Relaxed structures: CrSb

Films of CrSb with (11-20) faces were cut to different thicknesses. Each has the bulk's composition, and bare surfaces. The in-plane lattice was held at the bulk's, and all atoms relaxed.

The (11-20) surface of CrSb (P63/mmc), 3.9 Å film, spin-polarized, relaxed in PBEsol (VASP):
8
Lattice="5.7293 0 0 0 6.8348 0 0 0 14.9734" pbc="T T F"
Sb 4.297 1.71 6.029
Sb 1.432 5.125 6.029
Cr 0 0 7.485
Cr 2.865 0 7.485
Cr 0 3.417 7.488
Cr 2.865 3.417 7.488
Sb 1.432 1.708 8.944
Sb 4.297 5.127 8.944

The (11-20) surface of CrSb (P63/mmc), 5.9 Å film, spin-polarized, relaxed in PBEsol (VASP):
12
Lattice="5.7293 0 0 0 6.8348 0 0 0 16.9468" pbc="T T F"
Sb 4.297 1.173 6.514
Sb 1.432 5.662 6.514
Cr 0 3.417 6.572
Cr 2.865 3.417 6.572
Cr 0 0 8.473
Cr 2.865 0 8.473
Sb 1.432 2.237 8.473
Sb 4.297 4.598 8.473
Sb 4.297 1.173 10.432
Cr 0 3.417 10.374
Cr 2.865 3.417 10.374
Sb 1.432 5.662 10.432

The (11-20) surface of CrSb (P63/mmc), 7.9 Å film, spin-polarized, relaxed in PBEsol (VASP):
16
Lattice="5.7293 0 0 0 6.8348 0 0 0 18.9202" pbc="T T F"
Sb 4.297 1.212 6.406
Sb 1.432 5.622 6.406
Cr 0 3.417 6.713
Cr 2.865 3.417 6.713
Cr 0 0 8.291
Cr 2.865 0 8.291
Sb 1.432 2.263 8.619
Sb 4.297 4.572 8.619
Sb 4.297 1.154 10.301
Sb 1.432 5.68 10.301
Cr 0 3.417 10.629
Cr 2.865 3.417 10.629
Cr 0 0 12.207
Cr 2.865 0 12.207
Sb 1.432 2.205 12.515
Sb 4.297 4.63 12.515
